Relaxed structures: MgZnO2

In MgZnO2, every O atom was replaced by Se or Te. Each began in the structure of MgZnO2, and the atoms and the lattice relaxed within its symmetry.

MgZnO2 (P3m1), relaxed in revPBE (SIESTA):
{"group": "P3m1", "cell": {"a": 3.347, "c": 5.239}, "sites": [["Mg", "1a", 0, 0, 0.9927], ["O", "1a", 0, 0, 0.3807], ["O", "1b", "1/3", "2/3", 0.8874], ["Zn", "1b", "1/3", "2/3", 0.4998]]}

MgZnSe2 (P3m1), relaxed in revPBE (SIESTA):
{"group": "P3m1", "cell": {"a": 4.238, "c": 6.896}, "sites": [["Mg", "1a", 0, 0, 0.0004], ["Se", "1a", 0, 0, 0.3849], ["Se", "1b", "1/3", "2/3", 0.872], ["Zn", "1b", "1/3", "2/3", 0.5033]]}

MgZnTe2 (P3m1), relaxed in PBEsol (VASP):
{"group": "P3m1", "cell": {"a": 4.402, "c": 7.304}, "sites": [["Mg", "1a", 0, 0, 0.0053], ["Te", "1a", 0, 0, 0.3886], ["Te", "1b", "1/3", "2/3", 0.8637], ["Zn", "1b", "1/3", "2/3", 0.503]]}

MgZnTe2 (P3m1), relaxed in LDA (GPAW):
{"group": "P3m1", "cell": {"a": 4.337, "c": 7.219}, "sites": [["Mg", "1a", 0, 0, 0.006], ["Te", "1a", 0, 0, 0.3893], ["Te", "1b", "1/3", "2/3", 0.8624], ["Zn", "1b", "1/3", "2/3", 0.5029]]}
